Ta5NbN6 (Imm2)

The starting structure is that of TaN (P-62m), with 1/6 of the Ta replaced by Nb in one ordered arrangement.

Method
We optimised the atoms and lattice with plane-wave PBE in VASP, keeping the symmetry. For comparison we relaxed it with the machine-learned potential PET-OMat-S.

Computing times, on virtual CPUs of a shared server
Method | k-points | One run
PBE (VASP) | 7×7×7 | 2.9 min on 6 CPUs
PET-OMat-S | n/a | under 1 s on 1 CPU
One run is the wall time to compute the 12-atom cell from scratch, at fixed geometry with those k-points, plus any analysis of its bands, orbitals and charges, which differs between methods.

The density of states is a broadened average over interpolated bands, and can be 20% or more from the value at the Fermi level itself.

Properties
Property | PBE | PET-OMat-S
Formation energy (eV/atom) | −1.180 | −1.183
Volume per atom (Å³) | 11.54 | 11.57
Bulk modulus (GPa) | n/a | 310
Density of states within 0.4 eV of E_F (states/eV per atom) | 0.12 | n/a

It has no band gap in PBE, and the states at the Fermi level are mainly Ta d and Nb d.

Stability
At 0 K, PET-OMat-S finds no imaginary vibration at the zone centre.

Structure
The crystal is orthorhombic (Imm2). Its primitive cell in POSCAR format:
Ta5NbN6
1.0
2.9198 -4.5313 2.6166
-2.9198 4.5313 2.6166
-2.9198 -4.5313 -2.6166
N Nb Ta
6 1 5
Direct
0.0004 0.8032 0.1972
0.3936 0.3936 0
0.606 0.8032 0.8028
0.9997 0.3037 0.696
0.3925 0.8925 0.5
0.6077 0.3037 0.304
0.9995 0.9995 0
0.3335 0.2505 0.5838
0.6667 0.2505 0.917
0.0002 0.5002 0.5
0.3335 0.7497 0.083
0.6667 0.7497 0.4162